Relaxed structures: NiSi2

A uniaxial stress strained NiSi2 along [001]. Positive strain is tensile. The atoms and the rest of the lattice relaxed, so that the only stress is the imposed one.

NiSi2 (Fm-3m), -1% uniaxial strain along [001], relaxed in PBEsol:
{"group": "I4/mmm", "cell": {"a": 3.826, "c": 5.334}, "sites": [["Ni", "2a", 0, 0, 0], ["Si", "4d", 0, 0.5, 0.25]]}

NiSi2 (Fm-3m), -2% uniaxial strain along [001], relaxed in PBEsol:
{"group": "I4/mmm", "cell": {"a": 3.841, "c": 5.28}, "sites": [["Ni", "2a", 0, 0, 0], ["Si", "4d", 0, 0.5, 0.25]]}

NiSi2 (Fm-3m), -3% uniaxial strain along [001], other dimensions held, relaxed in PBEsol:
{"group": "I4/mmm", "cell": {"a": 3.81, "c": 5.226}, "sites": [["Ni", "2a", 0, 0, 0], ["Si", "4d", 0, 0.5, 0.25]]}
